Relaxed structures: RhCo4

In RhCo4, every Rh atom was replaced by Cu, Ru, Pd or Ag. Each began in the structure of RhCo4, and the atoms and the lattice relaxed within its symmetry.

CuCo4 (I4/m), spin-polarized, relaxed in PBEsol (VASP):
{"group": "I4/m", "cell": {"a": 5.493, "c": 3.494}, "sites": [["Co", "8h", 0.0932, 0.6996, 0.5], ["Cu", "2a", 0, 0, 0]]}

RuCo4 (I4/m), spin-polarized, relaxed in PBEsol (VASP):
{"group": "I4/m", "cell": {"a": 5.544, "c": 3.492}, "sites": [["Co", "8h", 0.1002, 0.6971, 0.5], ["Ru", "2a", 0, 0, 0]]}

AgCo4 (I4/m), held on the lattice of RhCo4, spin-polarized, relaxed in PBEsol (VASP):
{"group": "I4/m", "cell": {"a": 5.617, "c": 3.548}, "sites": [["Ag", "2a", 0, 0, 0], ["Co", "8h", 0.088, 0.6916, 0.5]]}
